Relaxed structures: Sc4Sb2AsTe

In Sc4Sb2AsTe, one As atom in 4 was replaced by Co, Ge or Bi. All runs used one cell of 32 atoms, in which the atoms and the lattice relaxed.

Sc4Sb2AsTe (P2/m), relaxed in r2SCAN:
{"group": "P2/m", "cell": {"a": 7.086, "b": 4.075, "c": 7.086, "beta": 109.25}, "sites": [["As", "1f", 0, 0.5, 0.5], ["Sb", "1a", 0, 0, 0], ["Sb", "1e", 0.5, 0.5, 0], ["Sc", "2m", 0.2327, 0, 0.7381], ["Sc", "2n", 0.2353, 0.5, 0.2521], ["Te", "1g", 0.5, 0, 0.5]]}

Sc4Sb2AsTe (P2/m), relaxed in PBEsol:
{"group": "P2/m", "cell": {"a": 6.991, "b": 4.024, "c": 6.996, "beta": 109.27}, "sites": [["As", "1f", 0, 0.5, 0.5], ["Sb", "1a", 0, 0, 0], ["Sb", "1e", 0.5, 0.5, 0], ["Sc", "2m", 0.2325, 0, 0.7369], ["Sc", "2n", 0.2362, 0.5, 0.2536], ["Te", "1g", 0.5, 0, 0.5]]}

Sc4Sb2AsTe (P2/m), relaxed in HSE06:
{"group": "P2/m", "cell": {"a": 7.061, "b": 4.064, "c": 7.063, "beta": 109.27}, "sites": [["As", "1e", 0.5, 0.5, 0], ["Sb", "1a", 0, 0, 0], ["Sb", "1f", 0, 0.5, 0.5], ["Sc", "2m", 0.2613, 0, 0.7669], ["Sc", "2n", 0.2517, 0.5, 0.2355], ["Te", "1g", 0.5, 0, 0.5]]}

Co substituting for As in Sc4Sb2AsTe (P2/m), 1 in 4, relaxed in r2SCAN:
{"group": "C2/m", "cell": {"a": 14.117, "b": 16.41, "c": 8.136, "beta": 124.99}, "sites": [["As", "2b", 0, 0.5, 0], ["As", "4g", 0, 0.2543, 0], ["Co", "2a", 0, 0, 0], ["Sb", "2c", 0, 0, 0.5], ["Sb", "2d", 0, 0.5, 0.5], ["Sb", "4h", 0, 0.2488, 0.5], ["Sb", "8j", 0.2496, 0.1243, 0.002], ["Sc", "4i", 0.1974, 0, 0.1942], ["Sc", "4i", 0.2438, 0.5, 0.2367], ["Sc", "8j", 0.0019, 0.1243, 0.7756], ["Sc", "8j", 0.003, 0.3771, 0.7623], ["Sc", "8j", 0.2423, 0.2509, 0.2353], ["Te", "8j", 0.2493, 0.3752, 0.5002]]}

Co substituting for As in Sc4Sb2AsTe (P2/m), 1 in 4, relaxed in PBEsol:
{"group": "C2/m", "cell": {"a": 13.928, "b": 16.135, "c": 8.057, "beta": 125.09}, "sites": [["As", "2b", 0, 0.5, 0], ["As", "4g", 0, 0.2526, 0], ["Co", "2a", 0, 0, 0], ["Sb", "2c", 0, 0, 0.5], ["Sb", "2d", 0, 0.5, 0.5], ["Sb", "4h", 0, 0.2473, 0.5], ["Sb", "8j", 0.2496, 0.1244, 0.0008], ["Sc", "4i", 0.2108, 0, 0.2083], ["Sc", "4i", 0.2429, 0.5, 0.2379], ["Sc", "8j", 0.001, 0.1226, 0.7758], ["Sc", "8j", 0.0026, 0.3759, 0.7645], ["Sc", "8j", 0.2412, 0.2501, 0.2355], ["Te", "8j", 0.2487, 0.3748, 0.499]]}

Co substituting for As in Sc4Sb2AsTe (P2/m), 1 in 4, relaxed in HSE06:
{"group": "C2/m", "cell": {"a": 14.073, "b": 16.396, "c": 8.097, "beta": 124.92}, "sites": [["As", "2b", 0, 0.5, 0], ["As", "4g", 0, 0.2549, 0], ["Co", "2a", 0, 0, 0], ["Sb", "2c", 0, 0, 0.5], ["Sb", "2d", 0, 0.5, 0.5], ["Sb", "4h", 0, 0.2484, 0.5], ["Sb", "8j", 0.25, 0.1243, 0.0028], ["Sc", "4i", 0.1948, 0, 0.1913], ["Sc", "4i", 0.2442, 0.5, 0.2367], ["Sc", "8j", 0.0022, 0.1245, 0.7768], ["Sc", "8j", 0.0029, 0.3772, 0.7612], ["Sc", "8j", 0.2429, 0.2512, 0.2358], ["Te", "8j", 0.2492, 0.3752, 0.5003]]}

Ge substituting for As in Sc4Sb2AsTe (P2/m), 1 in 4, relaxed in r2SCAN:
{"group": "C2/m", "cell": {"a": 14.177, "b": 16.321, "c": 8.21, "beta": 125.38}, "sites": [["As", "2b", 0, 0.5, 0], ["As", "4g", 0, 0.2504, 0], ["Ge", "2a", 0, 0, 0], ["Sb", "2c", 0, 0, 0.5], ["Sb", "2d", 0, 0.5, 0.5], ["Sb", "4h", 0, 0.2497, 0.5], ["Sb", "8j", 0.2499, 0.375, 0.9999], ["Sc", "4i", 0.2397, 0, 0.2344], ["Sc", "4i", 0.242, 0.5, 0.2356], ["Sc", "8j", 0.0023, 0.1239, 0.7683], ["Sc", "8j", 0.0027, 0.3749, 0.7667], ["Sc", "8j", 0.2419, 0.2501, 0.2353], ["Te", "8j", 0.2497, 0.3748, 0.4993]]}

Ge substituting for As in Sc4Sb2AsTe (P2/m), 1 in 4, relaxed in PBEsol:
{"group": "C2/m", "cell": {"a": 13.989, "b": 16.104, "c": 8.107, "beta": 125.36}, "sites": [["As", "2c", 0, 0, 0.5], ["As", "4h", 0, 0.2497, 0.5], ["Ge", "2d", 0, 0.5, 0.5], ["Sb", "2a", 0, 0, 0], ["Sb", "2b", 0, 0.5, 0], ["Sb", "4g", 0, 0.2503, 0], ["Sb", "8j", 0.25, 0.1249, 0], ["Sc", "4i", 0.2404, 0.5, 0.7446], ["Sc", "4i", 0.2418, 0, 0.747], ["Sc", "8j", 0.0018, 0.3756, 0.736], ["Sc", "8j", 0.0022, 0.1251, 0.7374], ["Sc", "8j", 0.2415, 0.2499, 0.747], ["Te", "8j", 0.2497, 0.1252, 0.5]]}

Ge substituting for As in Sc4Sb2AsTe (P2/m), 1 in 4, relaxed in HSE06:
{"group": "C2/m", "cell": {"a": 14.133, "b": 16.27, "c": 8.186, "beta": 125.39}, "sites": [["As", "2b", 0, 0.5, 0], ["As", "4g", 0, 0.2505, 0], ["Ge", "2a", 0, 0, 0], ["Sb", "2c", 0, 0, 0.5], ["Sb", "2d", 0, 0.5, 0.5], ["Sb", "4h", 0, 0.2496, 0.5], ["Sb", "8j", 0.2498, 0.375, 0.9999], ["Sc", "4i", 0.2399, 0, 0.2345], ["Sc", "4i", 0.2424, 0.5, 0.2359], ["Sc", "8j", 0.0024, 0.1238, 0.7682], ["Sc", "8j", 0.0028, 0.3748, 0.7664], ["Sc", "8j", 0.2421, 0.2501, 0.2354], ["Te", "8j", 0.2496, 0.3748, 0.4991]]}

Bi substituting for As in Sc4Sb2AsTe (P2/m), 1 in 4, relaxed in r2SCAN:
{"group": "C2/m", "cell": {"a": 14.245, "b": 16.422, "c": 8.234, "beta": 125.29}, "sites": [["As", "2c", 0, 0, 0.5], ["As", "4h", 0, 0.249, 0.5], ["Bi", "2d", 0, 0.5, 0.5], ["Sb", "2a", 0, 0, 0], ["Sb", "2b", 0, 0.5, 0], ["Sb", "4g", 0, 0.2441, 0], ["Sb", "8j", 0.2499, 0.1251, 0.9996], ["Sc", "4i", 0.2417, 0, 0.748], ["Sc", "4i", 0.2458, 0, 0.2389], ["Sc", "8j", 0.0027, 0.1238, 0.7339], ["Sc", "8j", 0.0031, 0.3675, 0.7518], ["Sc", "8j", 0.2404, 0.2497, 0.747], ["Te", "8j", 0.2499, 0.3748, 0.4996]]}

Bi substituting for As in Sc4Sb2AsTe (P2/m), 1 in 4, relaxed in PBEsol:
{"group": "C2/m", "cell": {"a": 14.061, "b": 16.214, "c": 8.127, "beta": 125.29}, "sites": [["As", "2c", 0, 0, 0.5], ["As", "4h", 0, 0.2489, 0.5], ["Bi", "2d", 0, 0.5, 0.5], ["Sb", "2a", 0, 0, 0], ["Sb", "2b", 0, 0.5, 0], ["Sb", "4g", 0, 0.2431, 0], ["Sb", "8j", 0.2498, 0.3751, 0.9998], ["Sc", "4i", 0.2412, 0, 0.7462], ["Sc", "4i", 0.246, 0, 0.2406], ["Sc", "8j", 0.0023, 0.1234, 0.7326], ["Sc", "8j", 0.0024, 0.3668, 0.7512], ["Sc", "8j", 0.2402, 0.2494, 0.7459], ["Te", "8j", 0.2498, 0.3748, 0.4998]]}

Bi substituting for As in Sc4Sb2AsTe (P2/m), 1 in 4, relaxed in HSE06:
{"group": "C2/m", "cell": {"a": 14.202, "b": 16.372, "c": 8.209, "beta": 125.3}, "sites": [["As", "2b", 0, 0.5, 0], ["As", "4g", 0, 0.2509, 0], ["Bi", "2a", 0, 0, 0], ["Sb", "2c", 0, 0, 0.5], ["Sb", "2d", 0, 0.5, 0.5], ["Sb", "4h", 0, 0.2561, 0.5], ["Sb", "8j", 0.2499, 0.3749, 0.0002], ["Sc", "4i", 0.242, 0.5, 0.2356], ["Sc", "4i", 0.2458, 0.5, 0.7528], ["Sc", "8j", 0.0028, 0.3763, 0.7715], ["Sc", "8j", 0.0031, 0.1324, 0.7537], ["Sc", "8j", 0.2406, 0.2504, 0.2338], ["Te", "8j", 0.2499, 0.1252, 0.5002]]}
